Relaxed structures: MoN2

Biaxial strain was applied to MoN2 in the (0001) plane. Positive strain is tensile. The atoms and the rest of the lattice relaxed, so that the only stress is the imposed one.

MoN2 (P-6m2), relaxed in LDA (VASP):
{"group": "P-6m2", "cell": {"a": 2.869, "c": 3.856}, "sites": [["Mo", "1a", 0, 0, 0], ["N", "2h", "1/3", "2/3", 0.321]]}

MoN2 (P-6m2), +0.75% biaxial strain in the (0001) plane, relaxed in r2SCAN (VASP):
{"group": "P-6m2", "cell": {"a": 2.931, "c": 3.87}, "sites": [["Mo", "1a", 0, 0, 0], ["N", "2h", "1/3", "2/3", 0.3196]]}

MoN2 (P-6m2), +0.75% biaxial strain in the (0001) plane, relaxed in PBEsol (Quantum ESPRESSO):
{"group": "P-6m2", "cell": {"a": 2.908, "c": 3.865}, "sites": [["Mo", "1a", 0, 0, 0], ["N", "2h", "1/3", "2/3", 0.3195]]}

MoN2 (P-6m2), +0.75% biaxial strain in the (0001) plane, relaxed in LDA (VASP):
{"group": "P-6m2", "cell": {"a": 2.891, "c": 3.844}, "sites": [["Mo", "1a", 0, 0, 0], ["N", "2h", "1/3", "2/3", 0.3202]]}

MoN2 (P-6m2), +1.5% biaxial strain in the (0001) plane, relaxed in r2SCAN (VASP):
{"group": "P-6m2", "cell": {"a": 2.953, "c": 3.859}, "sites": [["Mo", "1a", 0, 0, 0], ["N", "2h", "1/3", "2/3", 0.3188]]}

MoN2 (P-6m2), +1.5% biaxial strain in the (0001) plane, relaxed in PBEsol (Quantum ESPRESSO):
{"group": "P-6m2", "cell": {"a": 2.93, "c": 3.853}, "sites": [["Mo", "1a", 0, 0, 0], ["N", "2h", "1/3", "2/3", 0.3187]]}

MoN2 (P-6m2), +1.5% biaxial strain in the (0001) plane, relaxed in LDA (VASP):
{"group": "P-6m2", "cell": {"a": 2.912, "c": 3.832}, "sites": [["Mo", "1a", 0, 0, 0], ["N", "2h", "1/3", "2/3", 0.3194]]}

MoN2 (P-6m2), +2.25% biaxial strain in the (0001) plane, relaxed in r2SCAN (VASP):
{"group": "P-6m2", "cell": {"a": 2.975, "c": 3.849}, "sites": [["Mo", "1a", 0, 0, 0], ["N", "2h", "1/3", "2/3", 0.3181]]}

MoN2 (P-6m2), +2.25% biaxial strain in the (0001) plane, relaxed in PBEsol (Quantum ESPRESSO):
{"group": "P-6m2", "cell": {"a": 2.951, "c": 3.843}, "sites": [["Mo", "1a", 0, 0, 0], ["N", "2h", "1/3", "2/3", 0.318]]}

MoN2 (P-6m2), +2.25% biaxial strain in the (0001) plane, relaxed in LDA (VASP):
{"group": "P-6m2", "cell": {"a": 2.934, "c": 3.821}, "sites": [["Mo", "1a", 0, 0, 0], ["N", "2h", "1/3", "2/3", 0.3186]]}

MoN2 (P-6m2), +2.25% biaxial strain in the (0001) plane, other dimensions held, relaxed in r2SCAN (VASP):
{"group": "P-6m2", "cell": {"a": 2.975, "c": 3.881}, "sites": [["Mo", "1a", 0, 0, 0], ["N", "2h", "1/3", "2/3", 0.3187]]}

MoN2 (P-6m2), +2.25% biaxial strain in the (0001) plane, other dimensions held, relaxed in PBEsol (Quantum ESPRESSO):
{"group": "P-6m2", "cell": {"a": 2.951, "c": 3.876}, "sites": [["Mo", "1a", 0, 0, 0], ["N", "2h", "1/3", "2/3", 0.3186]]}

MoN2 (P-6m2), +2.25% biaxial strain in the (0001) plane, other dimensions held, relaxed in LDA (VASP):
{"group": "P-6m2", "cell": {"a": 2.934, "c": 3.856}, "sites": [["Mo", "1a", 0, 0, 0], ["N", "2h", "1/3", "2/3", 0.3192]]}
